Relaxed structures: CdBe3S3Se

In CdBe3S3Se, every Cd atom was replaced by Mg, Sn, Hg or Pb. Each began in the structure of CdBe3S3Se, and the atoms and the lattice relaxed within its symmetry.

CdBe3S3Se (Pmm2), relaxed in PBEsol (VASP):
{"group": "Pmm2", "cell": {"a": 3.596, "b": 3.597, "c": 10.609}, "sites": [["Be", "1a", 0, 0, 0.5098], ["Be", "1d", 0.5, 0.5, 0.2649], ["Be", "1d", 0.5, 0.5, 0.7285], ["Cd", "1a", 0, 0, 0.9968], ["S", "1b", 0, 0.5, 0.1593], ["S", "1b", 0, 0.5, 0.6186], ["S", "1c", 0.5, 0, 0.8345], ["Se", "1c", 0.5, 0, 0.3876]]}

CdBe3S3Se (Pmm2), relaxed in LDA (GPAW):
{"group": "Pmm2", "cell": {"a": 3.565, "b": 3.565, "c": 10.499}, "sites": [["Be", "1a", 0, 0, 0.5097], ["Be", "1d", 0.5, 0.5, 0.2642], ["Be", "1d", 0.5, 0.5, 0.7293], ["Cd", "1a", 0, 0, 0.9968], ["S", "1b", 0, 0.5, 0.1581], ["S", "1b", 0, 0.5, 0.6189], ["S", "1c", 0.5, 0, 0.8358], ["Se", "1c", 0.5, 0, 0.3871]]}

CdBe3S3Se (Pmm2), relaxed in mBEEF (VASP):
{"group": "Pmm2", "cell": {"a": 3.616, "b": 3.618, "c": 10.682}, "sites": [["Be", "1a", 0, 0, 0.5088], ["Be", "1d", 0.5, 0.5, 0.2661], ["Be", "1d", 0.5, 0.5, 0.7278], ["Cd", "1a", 0, 0, 0.9975], ["S", "1b", 0, 0.5, 0.1602], ["S", "1b", 0, 0.5, 0.6178], ["S", "1c", 0.5, 0, 0.8342], ["Se", "1c", 0.5, 0, 0.3876]]}

MgBe3S3Se (Pmm2), relaxed in PBEsol (VASP):
{"group": "Pmm2", "cell": {"a": 3.58, "b": 3.582, "c": 10.441}, "sites": [["Be", "1a", 0, 0, 0.51], ["Be", "1d", 0.5, 0.5, 0.2604], ["Be", "1d", 0.5, 0.5, 0.7329], ["Mg", "1a", 0, 0, 0.9967], ["S", "1b", 0, 0.5, 0.1504], ["S", "1b", 0, 0.5, 0.6209], ["S", "1c", 0.5, 0, 0.8433], ["Se", "1c", 0.5, 0, 0.3853]]}

MgBe3S3Se (Pmm2), relaxed in LDA (GPAW):
{"group": "Pmm2", "cell": {"a": 3.55, "b": 3.551, "c": 10.355}, "sites": [["Be", "1a", 0, 0, 0.5098], ["Be", "1d", 0.5, 0.5, 0.2603], ["Be", "1d", 0.5, 0.5, 0.7331], ["Mg", "1a", 0, 0, 0.9968], ["S", "1b", 0, 0.5, 0.1502], ["S", "1b", 0, 0.5, 0.6209], ["S", "1c", 0.5, 0, 0.8437], ["Se", "1c", 0.5, 0, 0.3852]]}

MgBe3S3Se (Pmm2), relaxed in mBEEF (VASP):
{"group": "Pmm2", "cell": {"a": 3.597, "b": 3.598, "c": 10.439}, "sites": [["Be", "1a", 0, 0, 0.5092], ["Be", "1d", 0.5, 0.5, 0.2599], ["Be", "1d", 0.5, 0.5, 0.734], ["Mg", "1a", 0, 0, 0.9969], ["S", "1b", 0, 0.5, 0.1486], ["S", "1b", 0, 0.5, 0.6212], ["S", "1c", 0.5, 0, 0.8455], ["Se", "1c", 0.5, 0, 0.3847]]}

MgBe3S3Se (Pmm2), relaxed in HSE06 (VASP):
{"group": "Pmm2", "cell": {"a": 3.589, "b": 3.59, "c": 10.451}, "sites": [["Be", "1a", 0, 0, 0.5096], ["Be", "1d", 0.5, 0.5, 0.2603], ["Be", "1d", 0.5, 0.5, 0.7333], ["Mg", "1a", 0, 0, 0.9968], ["S", "1b", 0, 0.5, 0.1496], ["S", "1b", 0, 0.5, 0.621], ["S", "1c", 0.5, 0, 0.8443], ["Se", "1c", 0.5, 0, 0.3851]]}

SnBe3S3Se (Pmm2), unstable to distortion according to a learned potential, relaxed in PBEsol (VASP):
{"group": "Pmm2", "cell": {"a": 3.573, "b": 3.576, "c": 11.393}, "sites": [["Be", "1a", 0, 0, 0.5093], ["Be", "1d", 0.5, 0.5, 0.2803], ["Be", "1d", 0.5, 0.5, 0.7133], ["S", "1b", 0, 0.5, 0.1815], ["S", "1b", 0, 0.5, 0.6109], ["S", "1c", 0.5, 0, 0.8128], ["Se", "1c", 0.5, 0, 0.3948], ["Sn", "1a", 0, 0, 0.997]]}

SnBe3S3Se (Pmm2), unstable to distortion according to a learned potential, relaxed in LDA (GPAW):
{"group": "Pmm2", "cell": {"a": 3.539, "b": 3.542, "c": 11.31}, "sites": [["Be", "1a", 0, 0, 0.5091], ["Be", "1d", 0.5, 0.5, 0.2803], ["Be", "1d", 0.5, 0.5, 0.7135], ["S", "1b", 0, 0.5, 0.1813], ["S", "1b", 0, 0.5, 0.6109], ["S", "1c", 0.5, 0, 0.813], ["Se", "1c", 0.5, 0, 0.3947], ["Sn", "1a", 0, 0, 0.9971]]}

SnBe3S3Se (Pmm2), unstable to distortion according to a learned potential, relaxed in mBEEF (VASP):
{"group": "Pmm2", "cell": {"a": 3.603, "b": 3.604, "c": 11.428}, "sites": [["Be", "1a", 0, 0, 0.5087], ["Be", "1d", 0.5, 0.5, 0.281], ["Be", "1d", 0.5, 0.5, 0.7133], ["S", "1b", 0, 0.5, 0.1816], ["S", "1b", 0, 0.5, 0.6109], ["S", "1c", 0.5, 0, 0.8129], ["Se", "1c", 0.5, 0, 0.395], ["Sn", "1a", 0, 0, 0.9966]]}

SnBe3S3Se (Pmm2), unstable to distortion according to a learned potential, relaxed in HSE06 (VASP):
{"group": "Pmm2", "cell": {"a": 3.593, "b": 3.597, "c": 11.415}, "sites": [["Be", "1a", 0, 0, 0.5089], ["Be", "1d", 0.5, 0.5, 0.2811], ["Be", "1d", 0.5, 0.5, 0.7129], ["S", "1b", 0, 0.5, 0.1814], ["S", "1b", 0, 0.5, 0.6107], ["S", "1c", 0.5, 0, 0.813], ["Se", "1c", 0.5, 0, 0.3949], ["Sn", "1a", 0, 0, 0.9971]]}

HgBe3S3Se (Pmm2), relaxed in PBEsol (VASP):
{"group": "Pmm2", "cell": {"a": 3.597, "b": 3.597, "c": 10.673}, "sites": [["Be", "1a", 0, 0, 0.4902], ["Be", "1d", 0.5, 0.5, 0.2727], ["Be", "1d", 0.5, 0.5, 0.7339], ["Hg", "1a", 0, 0, 0.0032], ["S", "1b", 0, 0.5, 0.1685], ["S", "1c", 0.5, 0, 0.3821], ["S", "1c", 0.5, 0, 0.8376], ["Se", "1b", 0, 0.5, 0.6118]]}

HgBe3S3Se (Pmm2), relaxed in LDA (GPAW):
{"group": "Pmm2", "cell": {"a": 3.566, "b": 3.566, "c": 10.588}, "sites": [["Be", "1a", 0, 0, 0.4904], ["Be", "1d", 0.5, 0.5, 0.2725], ["Be", "1d", 0.5, 0.5, 0.734], ["Hg", "1a", 0, 0, 0.0031], ["S", "1b", 0, 0.5, 0.1681], ["S", "1c", 0.5, 0, 0.3821], ["S", "1c", 0.5, 0, 0.8378], ["Se", "1b", 0, 0.5, 0.6119]]}

HgBe3S3Se (Pmm2), relaxed in mBEEF (VASP):
{"group": "Pmm2", "cell": {"a": 3.616, "b": 3.616, "c": 10.722}, "sites": [["Be", "1a", 0, 0, 0.491], ["Be", "1d", 0.5, 0.5, 0.2727], ["Be", "1d", 0.5, 0.5, 0.7333], ["Hg", "1a", 0, 0, 0.003], ["S", "1b", 0, 0.5, 0.168], ["S", "1c", 0.5, 0, 0.3824], ["S", "1c", 0.5, 0, 0.8377], ["Se", "1b", 0, 0.5, 0.6119]]}

HgBe3S3Se (Pmm2), relaxed in HSE06 (VASP):
{"group": "Pmm2", "cell": {"a": 3.61, "b": 3.61, "c": 10.712}, "sites": [["Be", "1a", 0, 0, 0.5094], ["Be", "1d", 0.5, 0.5, 0.2668], ["Be", "1d", 0.5, 0.5, 0.7269], ["Hg", "1a", 0, 0, 0.9969], ["S", "1b", 0, 0.5, 0.1624], ["S", "1b", 0, 0.5, 0.6176], ["S", "1c", 0.5, 0, 0.8316], ["Se", "1c", 0.5, 0, 0.3883]]}

PbBe3S3Se (Pmm2), unstable to distortion according to a learned potential, relaxed in PBEsol (VASP):
{"group": "Pmm2", "cell": {"a": 3.61, "b": 3.613, "c": 11.4}, "sites": [["Be", "1a", 0, 0, 0.5093], ["Be", "1d", 0.5, 0.5, 0.2821], ["Be", "1d", 0.5, 0.5, 0.7116], ["Pb", "1a", 0, 0, 0.997], ["S", "1b", 0, 0.5, 0.1848], ["S", "1b", 0, 0.5, 0.6099], ["S", "1c", 0.5, 0, 0.8094], ["Se", "1c", 0.5, 0, 0.3958]]}

PbBe3S3Se (Pmm2), unstable to distortion according to a learned potential, relaxed in LDA (GPAW):
{"group": "Pmm2", "cell": {"a": 3.574, "b": 3.576, "c": 11.323}, "sites": [["Be", "1a", 0, 0, 0.5091], ["Be", "1d", 0.5, 0.5, 0.2821], ["Be", "1d", 0.5, 0.5, 0.7118], ["Pb", "1a", 0, 0, 0.9971], ["S", "1b", 0, 0.5, 0.1847], ["S", "1b", 0, 0.5, 0.6099], ["S", "1c", 0.5, 0, 0.8097], ["Se", "1c", 0.5, 0, 0.3957]]}

PbBe3S3Se (Pmm2), unstable to distortion according to a learned potential, relaxed in mBEEF (VASP):
{"group": "Pmm2", "cell": {"a": 3.638, "b": 3.641, "c": 11.434}, "sites": [["Be", "1a", 0, 0, 0.5084], ["Be", "1d", 0.5, 0.5, 0.2827], ["Be", "1d", 0.5, 0.5, 0.7116], ["Pb", "1a", 0, 0, 0.9973], ["S", "1b", 0, 0.5, 0.1847], ["S", "1b", 0, 0.5, 0.6096], ["S", "1c", 0.5, 0, 0.81], ["Se", "1c", 0.5, 0, 0.3956]]}

PbBe3S3Se (Pmm2), unstable to distortion according to a learned potential, relaxed in HSE06 (VASP):
{"group": "Pmm2", "cell": {"a": 3.631, "b": 3.634, "c": 11.422}, "sites": [["Be", "1a", 0, 0, 0.5089], ["Be", "1d", 0.5, 0.5, 0.2829], ["Be", "1d", 0.5, 0.5, 0.7111], ["Pb", "1a", 0, 0, 0.9971], ["S", "1b", 0, 0.5, 0.1846], ["S", "1b", 0, 0.5, 0.6097], ["S", "1c", 0.5, 0, 0.8097], ["Se", "1c", 0.5, 0, 0.3959]]}

MgBe3S3Se (Pmm2), held on the lattice of CdBe3S3Se, relaxed in r2SCAN (VASP):
{"group": "Pmm2", "cell": {"a": 3.621, "b": 3.622, "c": 10.695}, "sites": [["Be", "1a", 0, 0, 0.5094], ["Be", "1d", 0.5, 0.5, 0.2597], ["Be", "1d", 0.5, 0.5, 0.7341], ["Mg", "1a", 0, 0, 0.9969], ["S", "1b", 0, 0.5, 0.1483], ["S", "1b", 0, 0.5, 0.6214], ["S", "1c", 0.5, 0, 0.8456], ["Se", "1c", 0.5, 0, 0.3846]]}

MgBe3S3Se (Pmm2), held on the lattice of CdBe3S3Se, relaxed in PBEsol (VASP):
{"group": "Pmm2", "cell": {"a": 3.596, "b": 3.597, "c": 10.609}, "sites": [["Be", "1a", 0, 0, 0.5098], ["Be", "1d", 0.5, 0.5, 0.2604], ["Be", "1d", 0.5, 0.5, 0.733], ["Mg", "1a", 0, 0, 0.9968], ["S", "1b", 0, 0.5, 0.1502], ["S", "1b", 0, 0.5, 0.6209], ["S", "1c", 0.5, 0, 0.8436], ["Se", "1c", 0.5, 0, 0.3852]]}

MgBe3S3Se (Pmm2), held on the lattice of CdBe3S3Se, relaxed in LDA (GPAW):
{"group": "Pmm2", "cell": {"a": 3.565, "b": 3.565, "c": 10.499}, "sites": [["Be", "1a", 0, 0, 0.5096], ["Be", "1d", 0.5, 0.5, 0.2604], ["Be", "1d", 0.5, 0.5, 0.7332], ["Mg", "1a", 0, 0, 0.9968], ["S", "1b", 0, 0.5, 0.15], ["S", "1b", 0, 0.5, 0.6209], ["S", "1c", 0.5, 0, 0.8439], ["Se", "1c", 0.5, 0, 0.3851]]}

MgBe3S3Se (Pmm2), held on the lattice of CdBe3S3Se, relaxed in mBEEF (VASP):
{"group": "Pmm2", "cell": {"a": 3.616, "b": 3.618, "c": 10.682}, "sites": [["Be", "1a", 0, 0, 0.5089], ["Be", "1d", 0.5, 0.5, 0.2599], ["Be", "1d", 0.5, 0.5, 0.7342], ["Mg", "1a", 0, 0, 0.997], ["S", "1b", 0, 0.5, 0.1483], ["S", "1b", 0, 0.5, 0.6212], ["S", "1c", 0.5, 0, 0.8459], ["Se", "1c", 0.5, 0, 0.3845]]}

MgBe3S3Se (Pmm2), held on the lattice of CdBe3S3Se, relaxed in HSE06 (VASP):
{"group": "Pmm2", "cell": {"a": 3.61, "b": 3.61, "c": 10.662}, "sites": [["Be", "1a", 0, 0, 0.5094], ["Be", "1d", 0.5, 0.5, 0.2603], ["Be", "1d", 0.5, 0.5, 0.7334], ["Mg", "1a", 0, 0, 0.9969], ["S", "1b", 0, 0.5, 0.1494], ["S", "1b", 0, 0.5, 0.621], ["S", "1c", 0.5, 0, 0.8446], ["Se", "1c", 0.5, 0, 0.3849]]}
